Relaxed structures: CaTiO3

In CaTiO3, a fraction x of the O atoms was replaced by S. Every composition used one cell of 10 atoms with 6 of these sites, and the atoms and the lattice relaxed.

Ca2Ti2SO5 (Fmm2), relaxed in PBEsol:
{"group": "Fmm2", "cell": {"a": 7.097, "b": 8.51, "c": 9.09}, "sites": [["Ca", "8d", 0.2312, 0, 0.4403], ["O", "4a", 0, 0, 0.8043], ["O", "8b", 0.25, 0.25, 0.3021], ["O", "8c", 0, 0.164, 0.542], ["S", "4a", 0, 0, 0.1732], ["Ti", "8c", 0, 0.2139, 0.7269]]}

Ca2Ti2SO5 (Fmm2), relaxed in r2SCAN:
{"group": "Fmm2", "cell": {"a": 7.101, "b": 8.565, "c": 9.2}, "sites": [["Ca", "8d", 0.2315, 0, 0.4403], ["O", "4a", 0, 0, 0.8034], ["O", "8b", 0.25, 0.25, 0.3019], ["O", "8c", 0, 0.1639, 0.5436], ["S", "4a", 0, 0, 0.1726], ["Ti", "8c", 0, 0.2131, 0.7262]]}

Ca2Ti2S3O3 (Fmm2), unstable to distortion according to a learned potential, relaxed in r2SCAN:
{"group": "Fmm2", "cell": {"a": 8.137, "b": 9.948, "c": 7.917}, "sites": [["Ca", "8c", 0, 0.1834, 0.4819], ["O", "4a", 0, 0, 0.2438], ["O", "8d", 0.1885, 0, 0.5129], ["S", "4a", 0, 0, 0.8525], ["S", "8b", 0.25, 0.25, 0.2346], ["Ti", "8d", 0.236, 0, 0.2225]]}

Ca2Ti2S5O (Fmm2), unstable to distortion according to a learned potential, relaxed in PBEsol:
{"group": "Fmm2", "cell": {"a": 8.303, "b": 9.622, "c": 9.034}, "sites": [["Ca", "8c", 0, 0.226, 0.0147], ["O", "4a", 0, 0, 0.1869], ["S", "4a", 0, 0, 0.8308], ["S", "8b", 0.25, 0.25, 0.2391], ["S", "8d", 0.1707, 0, 0.4978], ["Ti", "8d", 0.2244, 0, 0.2396]]}

Ca2Ti2S5O (Fmm2), unstable to distortion according to a learned potential, relaxed in r2SCAN:
{"group": "Fmm2", "cell": {"a": 8.347, "b": 9.733, "c": 9.18}, "sites": [["Ca", "8c", 0, 0.2279, 0.0138], ["O", "4a", 0, 0, 0.1915], ["S", "4a", 0, 0, 0.832], ["S", "8b", 0.25, 0.25, 0.2415], ["S", "8d", 0.1761, 0, 0.4988], ["Ti", "8d", 0.2263, 0, 0.2341]]}

CaTiS3 (I4/mcm), unstable to distortion according to a learned potential, relaxed in HSE06:
{"group": "I4/mcm", "cell": {"a": 6.406, "c": 9.748}, "sites": [["Ca", "4b", 0, 0.5, 0.25], ["S", "4a", 0, 0, 0.25], ["S", "8h", 0.1701, 0.3299, 0], ["Ti", "4c", 0, 0, 0]]}

CaTiS3 (I4/mcm), unstable to distortion according to a learned potential, relaxed in PBEsol:
{"group": "I4/mcm", "cell": {"a": 6.318, "c": 9.741}, "sites": [["Ca", "4b", 0, 0.5, 0.25], ["S", "4a", 0, 0, 0.25], ["S", "8h", 0.1643, 0.3357, 0], ["Ti", "4c", 0, 0, 0]]}

CaTiS3 (I4/mcm), unstable to distortion according to a learned potential, relaxed in r2SCAN:
{"group": "I4/mcm", "cell": {"a": 6.426, "c": 9.785}, "sites": [["Ca", "4b", 0, 0.5, 0.25], ["S", "4a", 0, 0, 0.25], ["S", "8h", 0.1691, 0.3309, 0], ["Ti", "4c", 0, 0, 0]]}
